Relaxed structures: NaAgCl2

In NaAgCl2, one Ag atom in 9 (site 2 of 3) was replaced by Mn or Zn. All runs used one cell of 36 atoms, in which the atoms and the lattice relaxed.

NaAgCl2 (P3m1), relaxed in PBEsol (VASP):
{"group": "P3m1", "cell": {"a": 3.948, "c": 18.706}, "sites": [["Ag", "1a", 0, 0, 0.5017], ["Ag", "1c", "2/3", "1/3", 0.1689], ["Ag", "1c", "2/3", "1/3", 0.6626], ["Cl", "1a", 0, 0, 0.2493], ["Cl", "1a", 0, 0, 0.7429], ["Cl", "1b", "1/3", "2/3", 0.0885], ["Cl", "1b", "1/3", "2/3", 0.5822], ["Cl", "1c", "2/3", "1/3", 0.4215], ["Cl", "1c", "2/3", "1/3", 0.9157], ["Na", "1a", 0, 0, 0.0024], ["Na", "1b", "1/3", "2/3", 0.3354], ["Na", "1b", "1/3", "2/3", 0.829]]}

Mn substituting for Ag (site 2 of 3) in NaAgCl2 (P3m1), 1 in 9, spin-polarized, relaxed in PBEsol (VASP):
{"group": "P31m", "cell": {"a": 6.881, "c": 19.105}, "sites": [["Ag", "2b", "1/3", "2/3", 0.4189], ["Ag", "3c", 0, 0.6617, 0.3324], ["Ag", "3c", 0, 0.6687, 0.8349], ["Cl", "1a", 0, 0, 0.2598], ["Cl", "1a", 0, 0, 0.7607], ["Cl", "2b", "1/3", "2/3", 0.249], ["Cl", "2b", "1/3", "2/3", 0.7587], ["Cl", "3c", 0, 0.2782, 0.44], ["Cl", "3c", 0, 0.3365, 0.9152], ["Cl", "3c", 0, 0.6684, 0.0836], ["Cl", "3c", 0, 0.6938, 0.592], ["Mn", "1a", 0, 0, 0.5294], ["Na", "1a", 0, 0, 0.9952], ["Na", "2b", "1/3", "2/3", 0.9968], ["Na", "3c", 0, 0.3308, 0.1655], ["Na", "3c", 0, 0.3449, 0.6725]]}

Zn substituting for Ag (site 2 of 3) in NaAgCl2 (P3m1), 1 in 9, spin-polarized, relaxed in PBEsol (VASP):
{"group": "P31m", "cell": {"a": 6.838, "c": 18.766}, "sites": [["Ag", "2b", "1/3", "2/3", 0.4997], ["Ag", "3c", 0, 0.6657, 0.3368], ["Ag", "3c", 0, 0.6667, 0.8316], ["Cl", "1a", 0, 0, 0.258], ["Cl", "1a", 0, 0, 0.7514], ["Cl", "2b", "1/3", "2/3", 0.2561], ["Cl", "2b", "1/3", "2/3", 0.7513], ["Cl", "3c", 0, 0.3335, 0.9117], ["Cl", "3c", 0, 0.3365, 0.4178], ["Cl", "3c", 0, 0.667, 0.084], ["Cl", "3c", 0, 0.6682, 0.5791], ["Na", "1a", 0, 0, 0.9975], ["Na", "2b", "1/3", "2/3", 0.9977], ["Na", "3c", 0, 0.3331, 0.1704], ["Na", "3c", 0, 0.3336, 0.6657], ["Zn", "1a", 0, 0, 0.4921]]}
